W2Sn2TeS7 (P1)

W2Sn2TeS7 was derived from WSnSe4 (Cm; itself made from WS2 by substitution) by replacing Se by Te, then replacing 87.5% of the Te by S in an ordered pattern.

rVV10: plane-wave DFT, gave the structure
HSE06: hybrid DFT, at the rVV10 geometry
r2SCAN+rVV10: meta-GGA DFT, relaxed for itself

Computing times, on virtual CPUs of a shared AMD EPYC server
Method | k-points | One run
rVV10 | 5×5×4 | 1.8 min on 1 CPU
r2SCAN+rVV10 | 5×5×4 | 68 s on 2 CPUs
HSEsol | 5×5×4 | 3.7 min on 6 CPUs
HSE06 | 5×5×4 | 2.5 min on 6 CPUs
One run is the wall time to compute the 12-atom cell from scratch, at fixed geometry with those k-points, plus any analysis of its bands, orbitals and charges, which differs between methods.

The formation energy's elemental references include the S8 molecule. HSE06 tends to make a metal's bands too wide and its moments too large, so a GGA is often nearer to measurement. The density of states is a broadened average over interpolated bands, and can be 20% or more from the value at the Fermi level itself. The geometry comes from the rVV10 functional, which tends to make lattice constants too large, by up to about 3%.

The crystal is triclinic (P1). Its primitive cell in fractional coordinates:
a, b, c = 6.414, 6.799, 7.534 Å; α, β, γ = 62.92°, 104.55°, 104.79°
S 0.2557 0.1799 0.7619
S 0.7367 0.1061 0.6768
S 0.7596 0.5956 0.6825
S 0.239 0.2226 0.1631
S 0.2438 0.731 0.1552
S 0.7462 0.6397 0.0972
S 0.7373 0.1369 0.0957
Te 0.3292 0.703 0.7602
Sn 0.9872 0.0144 0.4811
Sn 0.0183 0.5059 0.4843
W 0.9858 0.4955 0.995
W 0.9856 0.007 0.9845

At 0 K, rVV10 finds no imaginary vibration at the zone centre. Its rVV10 energy of mixing from WSnTe4 and WSnS4 in the Cm structure is −6 meV/atom.

Formation energy (eV/atom): rVV10 gives −0.359, r2SCAN+rVV10 gives −0.371
Volume per atom (Å³): rVV10 gives 23.28, r2SCAN+rVV10 gives 22.09
Bulk modulus (GPa): rVV10 gives 31, r2SCAN+rVV10 gives 34
Density of states within 0.4 eV of E_F (states/eV per atom): rVV10 gives 0.39, HSE06 gives 0.25, r2SCAN+rVV10 gives 0.32

It has no band gap in rVV10, and the states at the Fermi level are mainly S p and W d. It has none in HSEsol or HSE06 either.